Relaxed structures: HfAl3

In HfAl3, one Al atom in 24 (site 1 of 3) was replaced by Si, Zn or Ga. All runs used one cell of 32 atoms, in which the atoms and the lattice relaxed.

HfAl3 (C2/m), relaxed in PBEsol (VASP):
{"group": "C2/m", "cell": {"a": 5.607, "b": 5.608, "c": 8.986, "beta": 108.16}, "sites": [["Al", "4e", 0.25, 0.25, 0], ["Al", "4h", 0, 0.25, 0.5], ["Al", "4i", 0.1246, 0.5, 0.2493], ["Hf", "4i", 0.1194, 0, 0.2391]]}

Si substituting for Al (site 1 of 3) in HfAl3 (C2/m), 1 in 24, relaxed in PBEsol (VASP):
32
Lattice="0.0004 -7.902 0 7.902 -0.0004 0 -1.9754 -1.9754 8.5561" pbc="T T T"
Al 5.928 -7.897 0.027
Al 5.927 -3.956 0.025
Al 0.006 -1.975 0.027
Al 3.946 -1.975 0.025
Hf 3.949 -7.899 2.05
Hf 0.003 -3.953 2.05
Hf 3.949 -3.953 2.047
Hf 0.004 -7.899 2.055
Al 1.975 -5.927 2.108
Al 5.927 -5.928 2.137
Al 1.975 -1.975 2.137
Al 5.927 -1.975 2.137
Al 1.976 -7.9 4.277
Al 5.925 -7.901 4.278
Al 0.002 -5.926 4.277
Al 3.951 -5.923 4.259
Al 1.979 -3.952 4.259
Al 5.921 -3.951 4.261
Al 0.001 -1.977 4.278
Al 3.952 -1.981 4.261
Al 0 -7.902 6.408
Al 3.951 -7.902 6.417
Al 0 -3.951 6.417
Hf 2.02 -5.882 6.495
Hf 5.881 -5.882 6.496
Hf 2.02 -2.022 6.496
Hf 5.881 -2.022 6.497
Si 3.952 -3.951 6.554
Al 1.972 -7.903 8.535
Al 5.93 -7.903 8.536
Al 0 -5.93 8.535
Al -0.001 -1.972 8.536

Zn substituting for Al (site 1 of 3) in HfAl3 (C2/m), 1 in 24, relaxed in PBEsol (VASP):
32
Lattice="0.0013 -7.9312 -0.001 7.9312 -0.0013 0.001 -1.9814 -1.9814 8.5137" pbc="T T T"
Hf -0.002 -7.934 2.022
Hf 3.967 -7.935 2.022
Hf -0.002 -3.966 2.022
Hf 3.966 -3.967 2.022
Al 1.985 -5.948 2.131
Al 5.947 -5.948 2.127
Al 1.984 -1.985 2.127
Al 5.947 -1.986 2.138
Al 1.991 -7.933 4.253
Al 5.947 -7.932 4.255
Al 0 -5.942 4.253
Al 3.966 -5.932 4.27
Al 2.001 -3.966 4.27
Al 5.935 -3.968 4.272
Al 0 -1.986 4.255
Al 3.965 -1.997 4.272
Al 0.003 -7.929 6.382
Al 3.968 -7.93 6.382
Al 0.002 -3.964 6.382
Hf 1.984 -5.948 6.479
Hf 5.954 -5.949 6.48
Zn 3.968 -3.965 6.463
Hf 1.983 -1.978 6.48
Hf 5.954 -1.979 6.48
Al 1.984 -7.931 8.506
Al 5.951 -7.931 8.507
Al 0.002 -5.948 8.506
Al 3.968 -5.948 8.503
Al 1.984 -3.965 8.503
Al 5.95 -3.966 8.504
Al 0.001 -1.981 8.507
Al 3.967 -1.982 8.504

Ga substituting for Al (site 1 of 3) in HfAl3 (C2/m), 1 in 24, relaxed in PBEsol (VASP):
32
Lattice="0.0012 -7.9209 -0.0009 7.9209 -0.0012 0.0009 -1.9789 -1.9789 8.5508" pbc="T T T"
Al 5.942 -7.91 0.012
Al 5.941 -3.973 0.012
Al 0.012 -1.98 0.012
Al 3.949 -1.981 0.012
Hf 0.002 -7.92 2.045
Hf 3.961 -7.921 2.043
Hf 0.002 -3.961 2.043
Hf 3.96 -3.962 2.045
Al 1.981 -5.941 2.123
Al 5.942 -5.942 2.133
Al 1.98 -1.98 2.133
Al 5.941 -1.981 2.135
Al 1.982 -7.92 4.273
Al 5.942 -7.921 4.274
Al 0.002 -5.94 4.273
Al 3.962 -5.941 4.267
Al 1.981 -3.96 4.267
Al 5.941 -3.96 4.268
Al 0.001 -1.98 4.274
Al 3.962 -1.981 4.268
Al 0.002 -7.92 6.412
Al 3.963 -7.921 6.416
Al 0.002 -3.959 6.416
Hf 1.995 -5.927 6.501
Hf 5.93 -5.928 6.502
Ga 3.962 -3.96 6.478
Hf 1.994 -1.992 6.502
Hf 5.93 -1.993 6.503
Al 0.002 -9.897 8.542
Al -1.975 -7.92 8.542
Al 1.979 -7.92 8.543
Al 0.002 -5.943 8.543

Ga substituting for Al (site 1 of 3) in HfAl3 (C2/m), 1 in 24, relaxed in r2SCAN (GPAW):
32
Lattice="0.0006 -7.9504 -0.0003 7.9504 -0.0006 0.0003 -1.9871 -1.9871 8.5638" pbc="T T T"
Al 5.964 -7.935 0.013
Al 5.963 -3.992 0.014
Al 0.016 -1.987 0.013
Al 3.959 -1.988 0.014
Hf 3.975 -7.95 2.044
Hf 0.001 -7.95 2.047
Hf 0.001 -3.976 2.044
Hf 3.974 -3.977 2.046
Al 1.988 -5.963 2.131
Al 5.963 -5.964 2.141
Al 1.987 -1.988 2.141
Al 5.963 -1.988 2.142
Al 1.988 -7.95 4.28
Al 5.964 -7.951 4.281
Al 0.001 -5.963 4.28
Al 3.975 -5.965 4.27
Al 1.986 -3.976 4.27
Al 5.966 -3.975 4.272
Al 0 -1.987 4.281
Al 3.976 -1.985 4.272
Al 0.001 -7.95 6.417
Al 3.976 -7.95 6.421
Al 0.001 -3.975 6.421
Hf 2 -5.951 6.514
Hf 5.952 -5.951 6.515
Ga 3.976 -3.975 6.478
Hf 2 -1.998 6.515
Hf 5.952 -1.999 6.516
Al 0.001 -9.933 8.556
Al -1.982 -7.95 8.556
Al 1.984 -7.95 8.556
Al 0.001 -5.967 8.556
